Crystal record: InSbTeSe (Ima2)

InSbTeSe was derived from InGaSe2 (I4/mcm) by replacing 50% of the Se by Te in an ordered pattern, then replacing Ga by Sb.

How was it computed?
Our DFT code relaxed the cell in r2SCAN, with our DFT code's soft PAW datasets, plane waves to 500 eV, Gaussian smearing of 0.1 eV. A copy was also relaxed with PBEsol (our DFT code) and the machine-learned potential SevenNet-l3i5.

Computing times, on virtual CPUs of a shared Intel Xeon (Granite Rapids) server
Method | k-points | One run
r2SCAN (our DFT code) | 7×7×7 | 3.1 min on 4 CPUs
r2SCAN (VASP) | 7×7×7 | not given
PBEsol (our DFT code) | 7×7×7 | 4.8 min on 1 CPU
SevenNet-l3i5 | n/a | under 1 s on 1 CPU
One run is the wall time to compute the 8-atom cell from scratch, at fixed geometry with those k-points, plus any analysis of its bands, orbitals and charges, which differs between methods.

An atom moved by 1.0 Å as the cell relaxed, so its bonds may not be those that it was built with. A machine-learned potential finds that this structure, once disturbed, distorts and gains at least 64 meV per atom. The density of states is a broadened average over interpolated bands, and can be 20% or more from the value at the Fermi level itself.

Where are the atoms?
The crystal is orthorhombic, Ima2 (No. 46), with a = 7.597 Å, b = 7.675 Å, c = 8.727 Å. Its sites are Sb 4a (0, 0, 0.830); Se 4b (1/4, 0.214, 0.341); Te 4b (1/4, 0.704, 0.140); In 4a (0, 0, 0.189).

What is known of its stability?
At 0 K, SevenNet-l3i5 finds it unstable, with imaginary vibration in a supercell of 64 atoms (down to 30i cm⁻¹).

What does the calculation predict?
Property | r2SCAN | PBEsol | SevenNet-l3i5
Formation energy (eV/atom) | −0.154 | −0.105 | −0.137
Volume per atom (Å³) | 31.80 | 28.25 | 29.95
Density of states at E_F (states/eV per atom) | 0.31 | 0.38 | n/a

It has no band gap in r2SCAN.